Relaxed structures: NiFe

In NiFe, every Ni atom was replaced by Pd or Au. Each began in the structure of NiFe, and the atoms and the lattice relaxed within its symmetry.

AuFe (R-3m), spin-polarized, unstable to distortion according to a learned potential, relaxed in PBEsol (GPAW) (doubtful):
{"group": "R-3m", "cell": {"a": 2.777, "c": 13.283}, "sites": [["Au", "3a", 0, 0, 0], ["Fe", "3b", 0, 0, 0.5]]}

AuFe (R-3m), held on the lattice of NiFe, spin-polarized, relaxed in PBEsol (GPAW):
{"group": "R-3m", "cell": {"a": 2.481, "c": 12.239}, "sites": [["Au", "3a", 0, 0, 0], ["Fe", "3b", 0, 0, 0.5]]}
